Crystal record: Nb2MnCu9 (P4/mmm)

This crystal was built from Nb2MnPt9 (P4/mmm) by replacing Pt by Cu.

How was it computed?
Structure relaxed by PBEsol in our DFT code. Also run on that structure: the hybrid HSE06 (our DFT code). Relaxed separately: the machine-learned potential PET-OMat-S.

Computing times, on virtual CPUs of a shared AMD EPYC server
Method | k-points | One run
PBEsol (our DFT code) | 8×8×3 | 66 s on 1 CPU
r2SCAN (VASP) | 8×8×3 | not given
HSE06 (our DFT code) | 8×8×3 | 76 s on 16 CPUs
PET-OMat-S | n/a | under 1 s on 1 CPU
PBEsol+DMFT (w2dynamics) | 10×10×4 | not given
One run is the wall time to compute the 12-atom cell from scratch, at fixed geometry with those k-points, plus any analysis of its bands, orbitals and charges, which differs between methods. DMFT's k-points and times are for primitive cells, which can have fewer atoms, and one run covers its bands and all the iterations of its loop.

A machine-learned potential finds that this structure, once disturbed, distorts and gains at least 79 meV per atom. The formation energy's elemental references include antiferromagnetic fcc Mn. HSE06 tends to make a metal's bands too wide and its moments too large, so a GGA is often nearer to measurement. The density of states is a broadened average over interpolated bands, and can be 20% or more from the value at the Fermi level itself. Bulk Nb2MnCu9 was computed with parallel spins. At its relaxed geometry under PBEsol, the lower of two antiparallel starts ends about 35 meV per magnetic atom lower, so the moment, gap and stability given are not the ground state's.

Where are the atoms?
The crystal is tetragonal (P4/mmm). Its primitive cell in extended XYZ format, in Å:
12
Lattice="3.6832 0 0 0 3.6832 0 0 0 11.4656" pbc="T T T"
Mn 0 0 0
Nb 0 0 3.771
Nb 0 0 7.694
Cu 1.842 1.842 0
Cu 0 1.842 5.733
Cu 1.842 0 5.733
Cu 1.842 1.842 3.64
Cu 1.842 1.842 7.826
Cu 0 1.842 1.821
Cu 0 1.842 9.645
Cu 1.842 0 1.821
Cu 1.842 0 9.645

What does the calculation predict?
Formation energy (eV/atom): PBEsol gives 0.284, PET-OMat-S gives 0.246
Spin moment per atom (μB): PBEsol gives 0.41, HSE06 gives 0.84
Volume per atom (Å³): PBEsol gives 12.96, PET-OMat-S gives 13.49
Bulk modulus (GPa): PET-OMat-S gives 139
Density of states within 0.4 eV of E_F (states/eV per atom): PBEsol gives 1.18, HSE06 gives 0.44

It has no band gap in PBEsol, and the states at the Fermi level are mainly Nb d and Cu d. It has none in HSE06 either. Dynamical mean-field theory (PBEsol+DMFT in w2dynamics; U = 9.4 eV and J = 0.98 eV on Cu d; U = 6 eV and J = 0.76 eV on Mn d; U = 3 eV and J = 0.48 eV on Nb d) describes the paramagnet at 600 K. Such results depend on U and J. The paramagnet is a metal whose carriers scatter strongly off the large moments of Mn, so no mass enhancement is given. It has unscreened d moments of up to 3.6 μB.

What is known of its stability?
At 0 K, PBEsol finds it unstable in this magnetic order. In PBEsol it is unstable against its elements.